Relaxed structures: Sn

A uniaxial stress strained pure Sn along [110]. Positive strain is tensile. The atoms and the rest of the lattice relaxed, so that the only stress is the imposed one.

Sn (I41/amd), relaxed in optB88-vdW (VASP):
{"group": "I4_1/amd", "origin": 2, "cell": {"a": 5.938, "c": 3.237}, "sites": [["Sn", "4a", 0, 0.25, 0.875]]}

Sn (I41/amd), -3% uniaxial strain along [110], relaxed in r2SCAN (our DFT code):
{"group": "Fddd", "origin": 2, "cell": {"a": 3.236, "b": 8.037, "c": 8.369}, "sites": [["Sn", "8a", 0.125, 0.125, 0.125]]}

Sn (I41/amd), -3% uniaxial strain along [110], relaxed in PBEsol (our DFT code):
{"group": "Fddd", "origin": 2, "cell": {"a": 3.187, "b": 7.981, "c": 8.36}, "sites": [["Sn", "8a", 0.125, 0.125, 0.125]]}

Sn (I41/amd), -1.5% uniaxial strain along [110], relaxed in r2SCAN (our DFT code):
{"group": "Fddd", "origin": 2, "cell": {"a": 3.226, "b": 8.161, "c": 8.325}, "sites": [["Sn", "8a", 0.125, 0.125, 0.125]]}

Sn (I41/amd), -1.5% uniaxial strain along [110], relaxed in PBEsol (our DFT code):
{"group": "Fddd", "origin": 2, "cell": {"a": 3.185, "b": 8.104, "c": 8.287}, "sites": [["Sn", "8a", 0.125, 0.125, 0.125]]}

Sn (I41/amd), +1.5% uniaxial strain along [110], relaxed in r2SCAN (our DFT code):
{"group": "Fddd", "origin": 2, "cell": {"a": 3.196, "b": 8.256, "c": 8.41}, "sites": [["Sn", "8b", 0.125, 0.125, 0.625]]}

Sn (I41/amd), +1.5% uniaxial strain along [110], relaxed in PBEsol (our DFT code):
{"group": "Fddd", "origin": 2, "cell": {"a": 3.16, "b": 8.182, "c": 8.351}, "sites": [["Sn", "8b", 0.125, 0.125, 0.625]]}

Sn (I41/amd), +3% uniaxial strain along [110], relaxed in r2SCAN (our DFT code):
{"group": "Fddd", "origin": 2, "cell": {"a": 3.177, "b": 8.235, "c": 8.534}, "sites": [["Sn", "8b", 0.125, 0.125, 0.625]]}

Sn (I41/amd), +3% uniaxial strain along [110], relaxed in PBEsol (our DFT code):
{"group": "Fddd", "origin": 2, "cell": {"a": 3.146, "b": 8.142, "c": 8.475}, "sites": [["Sn", "8b", 0.125, 0.125, 0.625]]}

Sn (I41/amd), +3% uniaxial strain along [110], relaxed in optB88-vdW (VASP):
{"group": "Fddd", "origin": 2, "cell": {"a": 3.201, "b": 8.333, "c": 8.65}, "sites": [["Sn", "8b", 0.125, 0.125, 0.625]]}

Sn (I41/amd), +3% uniaxial strain along [110], other dimensions held, relaxed in r2SCAN (our DFT code):
{"group": "Fddd", "origin": 2, "cell": {"a": 3.214, "b": 8.286, "c": 8.534}, "sites": [["Sn", "8b", 0.125, 0.125, 0.625]]}

Sn (I41/amd), +3% uniaxial strain along [110], other dimensions held, relaxed in PBEsol (our DFT code):
{"group": "Fddd", "origin": 2, "cell": {"a": 3.176, "b": 8.228, "c": 8.475}, "sites": [["Sn", "8b", 0.125, 0.125, 0.625]]}
